Hexagonal Ni4Bi3Sb from first principles

This crystal was derived from Pd4Bi3Sb (P-6m2; itself made from BiPd by substitution) by replacing Pd by Ni.

We optimised the atoms and lattice with plane-wave PBEsol in VASP, keeping the symmetry. For comparison we relaxed it with the machine-learned potential MACE-MPA-0.

Computing times, on virtual CPUs of a shared server
Method | k-points | One run
PBEsol (VASP) | 11×11×4 | 3.9 min on 1 CPU
r2SCAN (VASP) | 11×11×4 | 11 min on 2 CPUs
MACE-MPA-0 | n/a | under 1 s on 1 CPU
One run is the wall time to compute the 8-atom cell from scratch, at fixed geometry with those k-points, plus any analysis of its bands, orbitals and charges, which differs between methods.

The density of states is a broadened average over interpolated bands, and can be 20% or more from the value at the Fermi level itself. The properties listed below are for a state with no moment on Ni.

Method | Formation energy (eV/atom) | Volume per atom (Å³) | Bulk modulus (GPa) | Density of states at E_F (states/eV per atom)
PBEsol | −0.115 | 18.37 | n/a | 0.63
MACE-MPA-0 | −0.092 | 19.43 | 92 | n/a

It has no band gap in PBEsol, and the states at the Fermi level are mainly Ni d. Local-orbital PBE in the program SIESTA disagrees on the formation energy, giving 0.068 eV/atom.

At 0 K, MACE-MPA-0 finds no imaginary vibration in a supercell of 32 atoms.

The crystal is hexagonal (P-6m2). Its primitive cell in POSCAR format:
Ni4Bi3Sb
1.0
4.0511 0 0
-2.0256 3.5084 0
0 0 10.3399
Ni Sb Bi
4 1 3
Direct
0.6667 0.3333 0.1273
0.6667 0.3333 0.8727
0.6667 0.3333 0.6189
0.6667 0.3333 0.3811
0 0 0.5
0 0 0
0.3333 0.6667 0.2535
0.3333 0.6667 0.7465